Relaxed structures: MgInAlO4

A uniaxial stress strained MgInAlO4 along [1-100]. Positive strain is tensile. Indices refer to the conventional cell of the ordered crystal (R3m). The atoms and the rest of the lattice relaxed, so that the only stress is the imposed one.

MgInAlO4 (R3m), -1% uniaxial strain along [1-100], relaxed in PBEsol:
{"group": "Cm", "cell": {"a": 5.632, "b": 3.298, "c": 8.613, "beta": 102.48}, "sites": [["Al", "2a", 0.2118, 0, 0.6361], ["In", "2a", 0.4965, 0.5, 0.9891], ["Mg", "2a", 0.2844, 0.5, 0.3539], ["O", "2a", 0.1401, 0, 0.4144], ["O", "2a", 0.2047, 0.5, 0.1172], ["O", "2a", 0.2872, 0, 0.8574], ["O", "2a", 0.3754, 0.5, 0.6318]]}

MgInAlO4 (R3m), +1% uniaxial strain along [1-100], relaxed in PBEsol:
{"group": "Cm", "cell": {"a": 5.746, "b": 3.271, "c": 8.586, "beta": 102.99}, "sites": [["Al", "2a", 0.2876, 0.5, 0.3638], ["In", "2a", 0.0037, 0, 0.0107], ["Mg", "2a", 0.2149, 0, 0.6453], ["O", "2a", 0.1212, 0, 0.3686], ["O", "2a", 0.2152, 0.5, 0.1421], ["O", "2a", 0.2935, 0, 0.8833], ["O", "2a", 0.3639, 0.5, 0.5863]]}

MgInAlO4 (R3m), +2% uniaxial strain along [1-100], relaxed in PBEsol:
{"group": "Cm", "cell": {"a": 5.802, "b": 3.259, "c": 8.571, "beta": 103.25}, "sites": [["Al", "2a", 0.2128, 0, 0.6361], ["In", "2a", 0.4962, 0.5, 0.9895], ["Mg", "2a", 0.2855, 0.5, 0.3552], ["O", "2a", 0.1343, 0, 0.4134], ["O", "2a", 0.2071, 0.5, 0.1164], ["O", "2a", 0.2838, 0, 0.8582], ["O", "2a", 0.3803, 0.5, 0.6312]]}

MgInAlO4 (R3m), +2% uniaxial strain along [1-100], other dimensions held, relaxed in PBEsol:
{"group": "Cm", "cell": {"a": 5.802, "b": 3.284, "c": 8.608, "beta": 102.98}, "sites": [["Al", "2a", 0.2873, 0.5, 0.3637], ["In", "2a", 0.0043, 0, 0.0109], ["Mg", "2a", 0.214, 0, 0.6448], ["O", "2a", 0.1205, 0, 0.3686], ["O", "2a", 0.2157, 0.5, 0.1419], ["O", "2a", 0.2943, 0, 0.884], ["O", "2a", 0.364, 0.5, 0.586]]}
